Crystal record: Cu3AuLi6 (C2)

Cu3AuLi6 was derived from Au2Ag3 (Immm) by replacing 75% of the Au by Cu in an ordered pattern, then replacing Ag by Li.

How was it computed?
r2SCAN: meta-GGA DFT (VASP), gave the structure
SevenNet-l3i5: machine-learned potential, relaxed for itself

Computing times, on virtual CPUs of a shared Intel Xeon server
Method | k-points | One run
r2SCAN (VASP) | 7×7×7 | 4.7 min on 8 CPUs
SevenNet-l3i5 | n/a | under 1 s on 1 CPU
One run is the wall time to compute the 10-atom cell from scratch, at fixed geometry with those k-points, plus any analysis of its bands, orbitals and charges, which differs between methods.

The density of states is a broadened average over interpolated bands, and can be 20% or more from the value at the Fermi level itself.

Where are the atoms?
The crystal is monoclinic (C2). Its primitive cell in extended XYZ format, in Å:
10
Lattice="3.9515 2.5961 0 3.956 -2.6033 0 -1.9758 -1.298 -6.6513" pbc="T T T"
Li 1.976 1.298 -6.629
Li 3.954 -0.004 -0.001
Li 3.954 -0.004 -2.631
Li 0 0 -2.633
Li 1.976 1.298 -4.016
Li 1.978 -1.302 -4.065
Cu 3.954 -0.004 -5.319
Cu 0 0 -5.349
Cu 1.976 1.298 -1.245
Au 1.978 -1.302 -1.368

What is known of its stability?
At 0 K, SevenNet-l3i5 finds no imaginary vibration in a supercell of 80 atoms.

What does the calculation predict?
Method | Formation energy (eV/atom) | Volume per atom (Å³) | Bulk modulus (GPa) | Density of states at E_F (states/eV per atom)
r2SCAN | −0.123 | 13.67 | n/a | 0.31
SevenNet-l3i5 | −0.146 | 14.07 | 42 | n/a

It has no band gap in r2SCAN.